Sr2CdSeO6 (Fm-3m)

Sr2CdSeO6 was built from Ba2MgSeO6 (Fm-3m) by replacing Mg by Cd, then replacing Ba by Sr.

Method
Structure relaxed by HSE06 in the program VASP. Relaxed separately: r2SCAN (VASP) and the machine-learned potential SevenNet-0.

Computing times, on virtual CPUs of a shared Intel Xeon server
Method | k-points | One run
HSE06 (VASP) | 2×2×2 | 3.6 min on 1 CPU
r2SCAN (VASP) | 5×5×5 | 1.9 min on 1 CPU
SCAN (VASP) | 5×5×5 | 2.1 min on 1 CPU
r2SCANh (VASP) | 3×3×3 | 1.7 min on 12 CPUs
SevenNet-0 | n/a | under 1 s on 1 CPU
One run is the wall time to compute the 10-atom cell from scratch, at fixed geometry with those k-points, plus any analysis of its bands, orbitals and charges, which differs between methods. Semilocal runs correct the energies, forces and stresses of HSE06 (VASP) and r2SCANh (VASP) for a coarse k-mesh, and a single run's time leaves them out.

A machine-learned potential finds that this structure, once disturbed, distorts and gains at least 39 meV per atom. The HSE06 k-mesh is coarse, which can put its gap about 0.1 eV off.

Properties
Property | Method and value
Band gap (eV) | HSE06 gives 2.27, r2SCAN gives 0.97
Formation energy (eV/atom) | HSE06 gives −1.764, r2SCAN gives −1.936, SevenNet-0 gives −1.729
Volume per atom (Å³) | HSE06 gives 12.76, r2SCAN gives 12.84, SevenNet-0 gives 13.23
Bulk modulus (GPa) | HSE06 gives 139, r2SCAN gives 140, SevenNet-0 gives 115
Harmonic-mean electron mass (m_e) | r2SCAN gives 0.244

In HSE06 the gap is direct; the valence edge is mainly O p; the conduction edge is mainly Cd s and Se s. BEEF-vdW typically makes a semiconductor's gap 0.9 eV too narrow. BEEF-vdW in the program VASP disagrees on the band gap, giving 0.07 eV. PBEsol in the program GPAW disagrees on the band gap, giving 0.32 eV.

Stability
At 0 K, PBEsol in the program GPAW finds it unstable, with imaginary vibration at the zone centre (down to 172i cm⁻¹).

Structure
The crystal is cubic (Fm-3m). Its primitive cell in extended XYZ format, in Å:
10
Lattice="-2.8256 -2.8256 3.996 -2.8256 2.8256 3.996 -5.6512 0 0" pbc="T T T"
O -4.388 -1.263 3.996
O -6.915 1.263 3.996
O -4.388 1.263 3.996
O -6.915 -1.263 3.996
O -5.651 0 2.209
O -5.651 0 5.783
Cd 0 0 0
Se -5.651 0 3.996
Sr -2.826 0 1.998
Sr -8.477 0 5.994